Relaxed structures: RuCoAl2

In RuCoAl2, every Ru atom was replaced by Cu or Ir. Each began in the structure of RuCoAl2, and the atoms and the lattice relaxed within its symmetry.

RuCoAl2 (Fm-3m), relaxed in PBE (VASP):
{"group": "Fm-3m", "cell": {"a": 5.869}, "sites": [["Al", "8c", 0.25, 0.25, 0.25], ["Co", "4a", 0, 0, 0], ["Ru", "4b", 0, 0, 0.5]]}

CuCoAl2 (Fm-3m), relaxed in PBE (VASP):
{"group": "Fm-3m", "cell": {"a": 5.839}, "sites": [["Al", "8c", 0.25, 0.25, 0.25], ["Co", "4a", 0, 0, 0], ["Cu", "4b", 0, 0, 0.5]]}

CuCoAl2 (Fm-3m), relaxed in r2SCAN (GPAW):
{"group": "Fm-3m", "cell": {"a": 5.787}, "sites": [["Al", "8c", 0.25, 0.25, 0.25], ["Co", "4a", 0, 0, 0], ["Cu", "4b", 0, 0, 0.5]]}

IrCoAl2 (Fm-3m), relaxed in PBE (VASP):
{"group": "Fm-3m", "cell": {"a": 5.894}, "sites": [["Al", "8c", 0.25, 0.25, 0.25], ["Co", "4a", 0, 0, 0], ["Ir", "4b", 0, 0, 0.5]]}
